Relaxed structures: Zn4As2IBr

Biaxial strain was applied to Zn4As2IBr in the (100) plane. Positive strain is tensile. The atoms and the rest of the lattice relaxed, so that the only stress is the imposed one.

Zn4As2IBr (I-4), relaxed in LDA (CP2K):
{"group": "I-4", "cell": {"a": 5.821, "c": 11.73}, "sites": [["As", "2a", 0, 0, 0], ["As", "2c", 0, 0.5, 0.25], ["Br", "2b", 0, 0, 0.5], ["I", "2d", 0, 0.5, 0.75], ["Zn", "8g", 0.1918, 0.7434, 0.1223]]}

Zn4As2IBr (I-4), -1.6% biaxial strain in the (100) plane, relaxed in r2SCAN (our DFT code):
{"group": "C2", "cell": {"a": 8.399, "b": 11.705, "c": 5.835, "beta": 133.98}, "sites": [["As", "2a", 0, 0.9985, 0], ["As", "2b", 0, 0.2517, 0.5], ["Br", "2a", 0, 0.5013, 0], ["I", "2b", 0, 0.7476, 0.5], ["Zn", "4c", 0.1846, 0.1229, 0.4397], ["Zn", "4c", 0.2443, 0.3776, 0.9321]]}

Zn4As2IBr (I-4), -1.6% biaxial strain in the (100) plane, relaxed in PBEsol (our DFT code):
{"group": "C2", "cell": {"a": 8.322, "b": 11.643, "c": 5.778, "beta": 133.97}, "sites": [["As", "2a", 0, 0.9985, 0], ["As", "2b", 0, 0.2517, 0.5], ["Br", "2a", 0, 0.5016, 0], ["I", "2b", 0, 0.7476, 0.5], ["Zn", "4c", 0.1897, 0.1226, 0.4457], ["Zn", "4c", 0.2438, 0.3778, 0.9368]]}

Zn4As2IBr (I-4), -1.6% biaxial strain in the (100) plane, relaxed in LDA (CP2K):
{"group": "C2", "cell": {"a": 8.251, "b": 11.542, "c": 5.728, "beta": 133.96}, "sites": [["As", "2a", 0, 0.0015, 0], ["As", "2b", 0, 0.7484, 0.5], ["Br", "2a", 0, 0.4984, 0], ["I", "2b", 0, 0.2524, 0.5], ["Zn", "4c", 0.1917, 0.8777, 0.935], ["Zn", "4c", 0.2433, 0.622, 0.5484]]}

Zn4As2IBr (I-4), -0.8% biaxial strain in the (100) plane, relaxed in r2SCAN (our DFT code):
{"group": "C2", "cell": {"a": 8.393, "b": 11.8, "c": 5.883, "beta": 134.49}, "sites": [["As", "2a", 0, 0.9992, 0], ["As", "2b", 0, 0.2508, 0.5], ["Br", "2a", 0, 0.5006, 0], ["I", "2b", 0, 0.7488, 0.5], ["Zn", "4c", 0.1845, 0.1228, 0.4397], ["Zn", "4c", 0.2445, 0.3774, 0.9305]]}

Zn4As2IBr (I-4), -0.8% biaxial strain in the (100) plane, relaxed in PBEsol (our DFT code):
{"group": "C2", "cell": {"a": 8.313, "b": 11.737, "c": 5.825, "beta": 134.48}, "sites": [["As", "2a", 0, 0.9992, 0], ["As", "2b", 0, 0.2508, 0.5], ["Br", "2a", 0, 0.5008, 0], ["I", "2b", 0, 0.7488, 0.5], ["Zn", "4c", 0.1897, 0.1226, 0.4456], ["Zn", "4c", 0.244, 0.3776, 0.9353]]}

Zn4As2IBr (I-4), -0.8% biaxial strain in the (100) plane, relaxed in LDA (CP2K):
{"group": "C2", "cell": {"a": 8.242, "b": 11.636, "c": 5.775, "beta": 134.47}, "sites": [["As", "2a", 0, 0.0007, 0], ["As", "2b", 0, 0.7492, 0.5], ["Br", "2a", 0, 0.4992, 0], ["I", "2b", 0, 0.2512, 0.5], ["Zn", "4c", 0.1919, 0.8777, 0.9353], ["Zn", "4c", 0.2433, 0.6221, 0.5501]]}

Zn4As2IBr (I-4), +0.8% biaxial strain in the (100) plane, relaxed in r2SCAN (our DFT code):
{"group": "C2", "cell": {"a": 8.377, "b": 11.991, "c": 5.871, "beta": 134.47}, "sites": [["As", "2a", 0, 0.0008, 0], ["As", "2b", 0, 0.7492, 0.5], ["Br", "2a", 0, 0.4994, 0], ["I", "2b", 0, 0.2512, 0.5], ["Zn", "4c", 0.1827, 0.877, 0.4376], ["Zn", "4c", 0.2446, 0.6227, 0.9289]]}

Zn4As2IBr (I-4), +0.8% biaxial strain in the (100) plane, relaxed in PBEsol (our DFT code):
{"group": "C2", "cell": {"a": 8.295, "b": 11.926, "c": 5.812, "beta": 134.47}, "sites": [["As", "2a", 0, 0.0007, 0], ["As", "2b", 0, 0.7492, 0.5], ["Br", "2a", 0, 0.4993, 0], ["I", "2b", 0, 0.2512, 0.5], ["Zn", "4c", 0.1881, 0.8772, 0.4437], ["Zn", "4c", 0.2441, 0.6225, 0.9338]]}

Zn4As2IBr (I-4), +0.8% biaxial strain in the (100) plane, relaxed in LDA (CP2K):
{"group": "C2", "cell": {"a": 8.223, "b": 11.824, "c": 5.761, "beta": 134.47}, "sites": [["As", "2a", 0, 0.0007, 0], ["As", "2b", 0, 0.7492, 0.5], ["Br", "2a", 0, 0.4992, 0], ["I", "2b", 0, 0.2512, 0.5], ["Zn", "4c", 0.1903, 0.8776, 0.4467], ["Zn", "4c", 0.2435, 0.6223, 0.9352]]}

Zn4As2IBr (I-4), +1.6% biaxial strain in the (100) plane, relaxed in r2SCAN (our DFT code):
{"group": "C2", "cell": {"a": 8.366, "b": 12.086, "c": 5.811, "beta": 133.93}, "sites": [["As", "2a", 0, 0.0015, 0], ["As", "2b", 0, 0.7483, 0.5], ["Br", "2a", 0, 0.499, 0], ["I", "2b", 0, 0.2525, 0.5], ["Zn", "4c", 0.1809, 0.8767, 0.4352], ["Zn", "4c", 0.2443, 0.6226, 0.9287]]}

Zn4As2IBr (I-4), +1.6% biaxial strain in the (100) plane, relaxed in PBEsol (our DFT code):
{"group": "C2", "cell": {"a": 8.285, "b": 12.021, "c": 5.75, "beta": 133.94}, "sites": [["As", "2a", 0, 0.0015, 0], ["As", "2b", 0, 0.7484, 0.5], ["Br", "2a", 0, 0.4986, 0], ["I", "2b", 0, 0.2524, 0.5], ["Zn", "4c", 0.1864, 0.8771, 0.4418], ["Zn", "4c", 0.2441, 0.6225, 0.9337]]}

Zn4As2IBr (I-4), +1.6% biaxial strain in the (100) plane, relaxed in LDA (CP2K):
{"group": "C2", "cell": {"a": 8.213, "b": 11.918, "c": 5.699, "beta": 133.94}, "sites": [["As", "2a", 0, 0.0015, 0], ["As", "2b", 0, 0.7484, 0.5], ["Br", "2a", 0, 0.4985, 0], ["I", "2b", 0, 0.2524, 0.5], ["Zn", "4c", 0.1887, 0.8774, 0.4449], ["Zn", "4c", 0.2435, 0.6222, 0.9353]]}

Zn4As2IBr (I-4), +1.6% biaxial strain in the (100) plane, other dimensions held, relaxed in r2SCAN (our DFT code):
{"group": "C2", "cell": {"a": 8.454, "b": 12.086, "c": 5.93, "beta": 134.55}, "sites": [["As", "2a", 0, 0.0007, 0], ["As", "2b", 0, 0.7493, 0.5], ["Br", "2a", 0, 0.4996, 0], ["I", "2b", 0, 0.2511, 0.5], ["Zn", "4c", 0.1797, 0.8767, 0.4339], ["Zn", "4c", 0.2452, 0.6229, 0.9264]]}

Zn4As2IBr (I-4), +1.6% biaxial strain in the (100) plane, other dimensions held, relaxed in PBEsol (our DFT code):
{"group": "C2", "cell": {"a": 8.371, "b": 12.021, "c": 5.872, "beta": 134.55}, "sites": [["As", "2a", 0, 0.0007, 0], ["As", "2b", 0, 0.7493, 0.5], ["Br", "2a", 0, 0.4995, 0], ["I", "2b", 0, 0.2511, 0.5], ["Zn", "4c", 0.1854, 0.877, 0.4403], ["Zn", "4c", 0.2447, 0.6228, 0.9315]]}

Zn4As2IBr (I-4), +1.6% biaxial strain in the (100) plane, other dimensions held, relaxed in LDA (CP2K):
{"group": "C2", "cell": {"a": 8.298, "b": 11.918, "c": 5.821, "beta": 134.55}, "sites": [["As", "2a", 0, 0.0006, 0], ["As", "2b", 0, 0.7493, 0.5], ["Br", "2a", 0, 0.4994, 0], ["I", "2b", 0, 0.2511, 0.5], ["Zn", "4c", 0.1877, 0.8773, 0.4434], ["Zn", "4c", 0.2441, 0.6225, 0.9332]]}
